Relaxed structures: YCu4Al8

A uniaxial stress strained YCu4Al8 along [110]. Positive strain is tensile. Indices refer to the conventional cell of the ordered crystal (I4/mmm). The atoms and the rest of the lattice relaxed, so that the only stress is the imposed one.

YCu4Al8 (I4/mmm), relaxed in PBE (GPAW):
{"group": "I4/mmm", "cell": {"a": 8.83, "c": 5.151}, "sites": [["Al", "8i", 0, 0.3482, 0], ["Al", "8j", 0, 0.2187, 0.5], ["Cu", "8f", 0.25, 0.25, 0.25], ["Y", "2a", 0, 0, 0]]}

YCu4Al8 (I4/mmm), -3% uniaxial strain along [110], relaxed in PBE (GPAW):
{"group": "Fmmm", "cell": {"a": 5.194, "b": 12.113, "c": 12.572}, "sites": [["Al", "16m", 0, 0.1099, 0.3909], ["Al", "16m", 0, 0.1731, 0.1745], ["Cu", "8d", 0.25, 0, 0.25], ["Cu", "8e", 0.25, 0.25, 0], ["Y", "4a", 0, 0, 0]]}

YCu4Al8 (I4/mmm), -1.5% uniaxial strain along [110], relaxed in PBE (GPAW):
{"group": "Fmmm", "cell": {"a": 5.171, "b": 12.301, "c": 12.529}, "sites": [["Al", "16m", 0, 0.1096, 0.3908], ["Al", "16m", 0, 0.1736, 0.1743], ["Cu", "8d", 0.25, 0, 0.25], ["Cu", "8e", 0.25, 0.25, 0], ["Y", "4a", 0, 0, 0]]}

YCu4Al8 (I4/mmm), +1.5% uniaxial strain along [110], relaxed in PBE (GPAW):
{"group": "Fmmm", "cell": {"a": 5.135, "b": 12.446, "c": 12.675}, "sites": [["Al", "16m", 0, 0.1095, 0.3908], ["Al", "16m", 0, 0.1739, 0.1746], ["Cu", "8d", 0.25, 0, 0.25], ["Cu", "8e", 0.25, 0.25, 0], ["Y", "4a", 0, 0, 0]]}

YCu4Al8 (I4/mmm), +3% uniaxial strain along [110], relaxed in PBE (GPAW):
{"group": "Fmmm", "cell": {"a": 5.122, "b": 12.404, "c": 12.863}, "sites": [["Al", "16m", 0, 0.1097, 0.3909], ["Al", "16m", 0, 0.1736, 0.1751], ["Cu", "8d", 0.25, 0, 0.25], ["Cu", "8e", 0.25, 0.25, 0], ["Y", "4a", 0, 0, 0]]}

YCu4Al8 (I4/mmm), +3% uniaxial strain along [110], other dimensions held, relaxed in PBE (GPAW):
{"group": "Fmmm", "cell": {"a": 5.151, "b": 12.488, "c": 12.863}, "sites": [["Al", "16m", 0, 0.1097, 0.3908], ["Al", "16m", 0, 0.1737, 0.1749], ["Cu", "8d", 0.25, 0, 0.25], ["Cu", "8e", 0.25, 0.25, 0], ["Y", "4a", 0, 0, 0]]}
